Relaxed structures: GaAl2As3

In GaAl2As3, every As atom was replaced by P or Sb. Each began in the structure of GaAl2As3, and the atoms and the lattice relaxed within its symmetry.

GaAl2P3 (Imm2), held on the lattice of GaAl2As3, relaxed in PBE:
{"group": "Imm2", "cell": {"a": 4.057, "b": 12.166, "c": 5.731}, "sites": [["Al", "4d", 0, 0.1668, 0.0001], ["Ga", "2b", 0, 0.5, 0.0001], ["P", "2a", 0, 0, 0.7523], ["P", "4d", 0, 0.3326, 0.7487]]}
